Relaxed structures: MgGeO3

A uniaxial stress strained MgGeO3 along [100]. Positive strain is tensile. Indices refer to the conventional cell of the ordered crystal (C2/m). The atoms and the rest of the lattice relaxed, so that the only stress is the imposed one.

MgGeO3 (C2/m), -0.75% uniaxial strain along [100], relaxed in PBE:
{"group": "C2/m", "cell": {"a": 12.782, "b": 3.072, "c": 5.854, "beta": 101.68}, "sites": [["Ge", "4i", 0.0959, 0, 0.7982], ["Mg", "4i", 0.1587, 0.5, 0.3202], ["O", "4i", 0.0151, 0.5, 0.7468], ["O", "4i", 0.1554, 0, 0.0917], ["O", "4i", 0.1711, 0, 0.5762]]}

MgGeO3 (C2/m), +0.75% uniaxial strain along [100], relaxed in PBE:
{"group": "C2/m", "cell": {"a": 12.975, "b": 3.062, "c": 5.836, "beta": 101.52}, "sites": [["Ge", "4i", 0.0955, 0, 0.7973], ["Mg", "4i", 0.1591, 0.5, 0.3203], ["O", "4i", 0.0154, 0.5, 0.7462], ["O", "4i", 0.1546, 0, 0.0911], ["O", "4i", 0.1714, 0, 0.577]]}

MgGeO3 (C2/m), +1.5% uniaxial strain along [100], relaxed in PBE:
{"group": "C2/m", "cell": {"a": 13.072, "b": 3.057, "c": 5.827, "beta": 101.44}, "sites": [["Ge", "4i", 0.0954, 0, 0.7968], ["Mg", "4i", 0.1594, 0.5, 0.3203], ["O", "4i", 0.0157, 0.5, 0.7459], ["O", "4i", 0.1542, 0, 0.0908], ["O", "4i", 0.1716, 0, 0.5773]]}

MgGeO3 (C2/m), +1.5% uniaxial strain along [100], other dimensions held, relaxed in PBE:
{"group": "C2/m", "cell": {"a": 13.072, "b": 3.067, "c": 5.849, "beta": 101.78}, "sites": [["Ge", "4i", 0.0958, 0, 0.7967], ["Mg", "4i", 0.159, 0.5, 0.3201], ["O", "4i", 0.0162, 0.5, 0.7457], ["O", "4i", 0.1542, 0, 0.0911], ["O", "4i", 0.1715, 0, 0.5775]]}
